Computed properties of Ba2Cu3Se5 (Cmmm)

Ba2Cu3Se5 was modelled from Ba2Cu3O5 (Cmmm) by replacing O by Se.

Method
Structure relaxed by PBEsol in a DFT program. Relaxed separately: the hybrid HSE06, the machine-learned potential MACE-MPA-0 and r2SCAN.

Computing times, on virtual CPUs of a shared AMD EPYC server
Method | k-points | One run
PBEsol | 7×7×7 | 1.8 min on 1 CPU
r2SCAN | 7×7×7 | 86 s on 1 CPU
HSE06 | 7×7×7 | 55 s on 16 CPUs
HISS | 7×7×7 | 58 s on 16 CPUs
MACE-MPA-0 | n/a | under 1 s on 1 CPU
One run is the wall time to compute the 10-atom cell from scratch, at fixed geometry with those k-points, plus any analysis of its bands, orbitals and charges, which differs between methods.

HSE06 tends to make a metal's bands too wide and its moments too large, so a GGA is often nearer to measurement. The density of states is a broadened average over interpolated bands, and can be 20% or more from the value at the Fermi level itself.

Properties
Method | Formation energy (eV/atom) | Volume per atom (Å³) | Density of states at E_F (states/eV per atom) | Highest phonon at Γ (cm⁻¹)
PBEsol | −0.798 | 26.23 | 0.34 | 271
HSE06 | −0.939 | 27.62 | 0.25 | n/a
MACE-MPA-0 | −0.816 | 27.86 | n/a | 248
r2SCAN | −0.963 | 27.30 | 0.32 | 267

It has no band gap in PBEsol. It has none in HSE06 or HISS either.

Stability
At 0 K, PBEsol finds it unstable against strain.

Structure
The crystal is orthorhombic (Cmmm). Its primitive cell in POSCAR format:
Ba2Cu3Se5
1.0
0 0 -4.4336
-4.8258 0 0
-2.4129 12.2596 0
Se Cu Ba
5 3 2
Direct
0.5 0 0
0.5 0.7915 0.417
0.5 0.2085 0.583
0.5 0.6011 0.7978
0.5 0.3989 0.2022
0.5 0.5 0
0.5 0.6964 0.6071
0.5 0.3036 0.3929
0 0.8975 0.205
0 0.1025 0.795